Relaxed structures: Sc3ZrCu2

Biaxial strain was applied to Sc3ZrCu2 in the (001) plane. Positive strain is tensile. Indices refer to the conventional cell of the ordered crystal (P4/mmm). The atoms and the rest of the lattice relaxed, so that the only stress is the imposed one.

Sc3ZrCu2 (P4/mmm), relaxed in AM05 (VASP):
{"group": "P4/mmm", "cell": {"a": 3.2, "c": 10.943}, "sites": [["Cu", "2h", 0.5, 0.5, 0.1473], ["Sc", "1a", 0, 0, 0], ["Sc", "2g", 0, 0, 0.2969], ["Zr", "1d", 0.5, 0.5, 0.5]]}

Sc3ZrCu2 (P4/mmm), relaxed in vdW-DF3-opt2 (Quantum ESPRESSO):
{"group": "P4/mmm", "cell": {"a": 3.201, "c": 10.94}, "sites": [["Cu", "2h", 0.5, 0.5, 0.1477], ["Sc", "1a", 0, 0, 0], ["Sc", "2g", 0, 0, 0.2968], ["Zr", "1d", 0.5, 0.5, 0.5]]}

Sc3ZrCu2 (P4/mmm), relaxed in r2SCAN+D3(BJ)+SOC (our DFT code):
{"group": "P4/mmm", "cell": {"a": 3.204, "c": 10.979}, "sites": [["Cu", "2h", 0.5, 0.5, 0.1465], ["Sc", "1a", 0, 0, 0], ["Sc", "2g", 0, 0, 0.2944], ["Zr", "1d", 0.5, 0.5, 0.5]]}

Sc3ZrCu2 (P4/mmm), -2.4% biaxial strain in the (001) plane, relaxed in r2SCAN (our DFT code):
{"group": "P4/mmm", "cell": {"a": 3.148, "c": 11.337}, "sites": [["Cu", "2h", 0.5, 0.5, 0.1458], ["Sc", "1a", 0, 0, 0], ["Sc", "2g", 0, 0, 0.2932], ["Zr", "1d", 0.5, 0.5, 0.5]]}

Sc3ZrCu2 (P4/mmm), -2.4% biaxial strain in the (001) plane, relaxed in PBEsol (our DFT code):
{"group": "P4/mmm", "cell": {"a": 3.115, "c": 11.187}, "sites": [["Cu", "2h", 0.5, 0.5, 0.1469], ["Sc", "1a", 0, 0, 0], ["Sc", "2g", 0, 0, 0.296], ["Zr", "1d", 0.5, 0.5, 0.5]]}

Sc3ZrCu2 (P4/mmm), -2.4% biaxial strain in the (001) plane, relaxed in HSE06 (our DFT code):
{"group": "P4/mmm", "cell": {"a": 3.175, "c": 11.354}, "sites": [["Cu", "2h", 0.5, 0.5, 0.1473], ["Sc", "1a", 0, 0, 0], ["Sc", "2g", 0, 0, 0.2959], ["Zr", "1d", 0.5, 0.5, 0.5]]}

Sc3ZrCu2 (P4/mmm), -1.2% biaxial strain in the (001) plane, relaxed in r2SCAN (our DFT code):
{"group": "P4/mmm", "cell": {"a": 3.187, "c": 11.202}, "sites": [["Cu", "2h", 0.5, 0.5, 0.1461], ["Sc", "1a", 0, 0, 0], ["Sc", "2g", 0, 0, 0.2935], ["Zr", "1d", 0.5, 0.5, 0.5]]}

Sc3ZrCu2 (P4/mmm), -1.2% biaxial strain in the (001) plane, relaxed in PBEsol (our DFT code):
{"group": "P4/mmm", "cell": {"a": 3.153, "c": 11.047}, "sites": [["Cu", "2h", 0.5, 0.5, 0.1471], ["Sc", "1a", 0, 0, 0], ["Sc", "2g", 0, 0, 0.2962], ["Zr", "1d", 0.5, 0.5, 0.5]]}

Sc3ZrCu2 (P4/mmm), -1.2% biaxial strain in the (001) plane, relaxed in HSE06 (our DFT code):
{"group": "P4/mmm", "cell": {"a": 3.214, "c": 11.232}, "sites": [["Cu", "2h", 0.5, 0.5, 0.1473], ["Sc", "1a", 0, 0, 0], ["Sc", "2g", 0, 0, 0.2958], ["Zr", "1d", 0.5, 0.5, 0.5]]}

Sc3ZrCu2 (P4/mmm), +1.2% biaxial strain in the (001) plane, relaxed in r2SCAN (our DFT code):
{"group": "P4/mmm", "cell": {"a": 3.264, "c": 10.963}, "sites": [["Cu", "2h", 0.5, 0.5, 0.1467], ["Sc", "1a", 0, 0, 0], ["Sc", "2g", 0, 0, 0.2945], ["Zr", "1d", 0.5, 0.5, 0.5]]}

Sc3ZrCu2 (P4/mmm), +1.2% biaxial strain in the (001) plane, relaxed in PBEsol (our DFT code):
{"group": "P4/mmm", "cell": {"a": 3.23, "c": 10.795}, "sites": [["Cu", "2h", 0.5, 0.5, 0.1475], ["Sc", "1a", 0, 0, 0], ["Sc", "2g", 0, 0, 0.297], ["Zr", "1d", 0.5, 0.5, 0.5]]}

Sc3ZrCu2 (P4/mmm), +1.2% biaxial strain in the (001) plane, relaxed in HSE06 (our DFT code):
{"group": "P4/mmm", "cell": {"a": 3.292, "c": 11.012}, "sites": [["Cu", "2h", 0.5, 0.5, 0.1477], ["Sc", "1a", 0, 0, 0], ["Sc", "2g", 0, 0, 0.2961], ["Zr", "1d", 0.5, 0.5, 0.5]]}

Sc3ZrCu2 (P4/mmm), +2.4% biaxial strain in the (001) plane, relaxed in r2SCAN (our DFT code):
{"group": "P4/mmm", "cell": {"a": 3.303, "c": 10.842}, "sites": [["Cu", "2h", 0.5, 0.5, 0.1471], ["Sc", "1a", 0, 0, 0], ["Sc", "2g", 0, 0, 0.2951], ["Zr", "1d", 0.5, 0.5, 0.5]]}

Sc3ZrCu2 (P4/mmm), +2.4% biaxial strain in the (001) plane, relaxed in PBEsol (our DFT code):
{"group": "P4/mmm", "cell": {"a": 3.268, "c": 10.67}, "sites": [["Cu", "2h", 0.5, 0.5, 0.1478], ["Sc", "1a", 0, 0, 0], ["Sc", "2g", 0, 0, 0.2975], ["Zr", "1d", 0.5, 0.5, 0.5]]}

Sc3ZrCu2 (P4/mmm), +2.4% biaxial strain in the (001) plane, relaxed in AM05 (VASP):
{"group": "P4/mmm", "cell": {"a": 3.276, "c": 10.695}, "sites": [["Cu", "2h", 0.5, 0.5, 0.1479], ["Sc", "1a", 0, 0, 0], ["Sc", "2g", 0, 0, 0.2979], ["Zr", "1d", 0.5, 0.5, 0.5]]}

Sc3ZrCu2 (P4/mmm), +2.4% biaxial strain in the (001) plane, relaxed in vdW-DF3-opt2 (Quantum ESPRESSO):
{"group": "P4/mmm", "cell": {"a": 3.278, "c": 10.691}, "sites": [["Cu", "2h", 0.5, 0.5, 0.1482], ["Sc", "1a", 0, 0, 0], ["Sc", "2g", 0, 0, 0.2978], ["Zr", "1d", 0.5, 0.5, 0.5]]}

Sc3ZrCu2 (P4/mmm), +2.4% biaxial strain in the (001) plane, relaxed in r2SCAN+D3(BJ)+SOC (our DFT code):
{"group": "P4/mmm", "cell": {"a": 3.281, "c": 10.742}, "sites": [["Cu", "2h", 0.5, 0.5, 0.1471], ["Sc", "1a", 0, 0, 0], ["Sc", "2g", 0, 0, 0.2955], ["Zr", "1d", 0.5, 0.5, 0.5]]}

Sc3ZrCu2 (P4/mmm), +2.4% biaxial strain in the (001) plane, relaxed in HSE06 (our DFT code):
{"group": "P4/mmm", "cell": {"a": 3.332, "c": 10.903}, "sites": [["Cu", "2h", 0.5, 0.5, 0.1482], ["Sc", "1a", 0, 0, 0], ["Sc", "2g", 0, 0, 0.2964], ["Zr", "1d", 0.5, 0.5, 0.5]]}

Sc3ZrCu2 (P4/mmm), +2.4% biaxial strain in the (001) plane, other dimensions held, relaxed in r2SCAN (our DFT code):
{"group": "P4/mmm", "cell": {"a": 3.303, "c": 11.081}, "sites": [["Cu", "2h", 0.5, 0.5, 0.1461], ["Sc", "1a", 0, 0, 0], ["Sc", "2g", 0, 0, 0.2939], ["Zr", "1d", 0.5, 0.5, 0.5]]}

Sc3ZrCu2 (P4/mmm), +2.4% biaxial strain in the (001) plane, other dimensions held, relaxed in PBEsol (our DFT code):
{"group": "P4/mmm", "cell": {"a": 3.268, "c": 10.918}, "sites": [["Cu", "2h", 0.5, 0.5, 0.1468], ["Sc", "1a", 0, 0, 0], ["Sc", "2g", 0, 0, 0.2964], ["Zr", "1d", 0.5, 0.5, 0.5]]}

Sc3ZrCu2 (P4/mmm), +2.4% biaxial strain in the (001) plane, other dimensions held, relaxed in HSE06 (our DFT code):
{"group": "P4/mmm", "cell": {"a": 3.332, "c": 11.121}, "sites": [["Cu", "2h", 0.5, 0.5, 0.1472], ["Sc", "1a", 0, 0, 0], ["Sc", "2g", 0, 0, 0.2959], ["Zr", "1d", 0.5, 0.5, 0.5]]}
